Relaxed structures: MnNiP

In MnNiP, every Mn atom was replaced by Co or Re. Each began in the structure of MnNiP, and the atoms and the lattice relaxed within its symmetry.

ReNiP (P-62m), held on the lattice of MnNiP, relaxed in PBE (VASP):
{"group": "P-62m", "cell": {"a": 5.86, "c": 3.454}, "sites": [["Ni", "3g", 0, 0.253, 0.5], ["P", "1a", 0, 0, 0], ["P", "2d", "1/3", "2/3", 0.5], ["Re", "3f", 0, 0.5903, 0]]}
